Crystal record: TiGa3N4 (Pm-3m)

TiGa3N4 was derived from ScN (Fm-3m) by replacing 75% of the Sc by Ga in an ordered pattern, then replacing Sc by Ti.

How was it computed?
VASP relaxed the cell in PBE, with PBE PAW potentials (N, Ti_sv, Ga_d), a 520 eV cutoff, Gaussian smearing of 0.1 eV. A copy was also relaxed with the machine-learned potential SevenNet-0 and LAK (VASP).

Computing times, on virtual CPUs of a shared server
Method | k-points | Work | Runs | Total CPU time
PBE (VASP) | 9×9×9 | 6 cells of 8 atoms, relaxed, some with phonons and elastic constants | 54 | 3.9 h
LAK (VASP) | 9×9×9 | 2 cells of 8 atoms, relaxed | 15 | 50 min
SevenNet-0 | n/a | 6 cells of 8 atoms, relaxed, some with phonons and elastic constants | 79 | 1.2 min
This crystal was computed as one of a series. A total includes any relaxation, mostly from another method's geometry, and further runs for band edges, spin states, other properties or references, whose cells and meshes can differ.

The density of states is a broadened average over interpolated bands, and can be 20% or more from the value at the Fermi level itself.

What does the calculation predict?
Property | Method and value
Formation energy (eV/atom) | PBE gives −0.302, SevenNet-0 gives −0.423, LAK gives −0.455
Volume per atom (Å³) | PBE gives 9.96, SevenNet-0 gives 9.80, LAK gives 9.87
Bulk modulus (GPa) | PBE gives 204, SevenNet-0 gives 217
Density of states at E_F (states/eV per atom) | PBE gives 0.28, LAK gives 0.28
Shear modulus (GPa) | PBE gives 105, SevenNet-0 gives 110
Debye temperature from elasticity (K) | PBE gives 618, SevenNet-0 gives 632
Highest phonon at Γ (cm⁻¹) | PBE gives 532, SevenNet-0 gives 413

It has no band gap in PBE, and the states at the Fermi level are mainly Ti d. The tight-binding model GFN1-xTB disagrees on the bulk modulus, giving 118 GPa.

What is known of its stability?
At 0 K, PBE finds no imaginary vibration at the zone centre.

Where are the atoms?
data_TiGa3N4
_symmetry_space_group_name_H-M 'Pm-3m'
_symmetry_Int_Tables_number 221
_cell_length_a 4.303
_cell_length_b 4.303
_cell_length_c 4.303
_cell_angle_alpha 90
_cell_angle_beta 90
_cell_angle_gamma 90
loop_
_atom_site_label
_atom_site_fract_x
_atom_site_fract_y
_atom_site_fract_z
N1 0 0.5 0.5
N2 0 0 0
Ga1 0 0 0.5
Ti1 0.5 0.5 0.5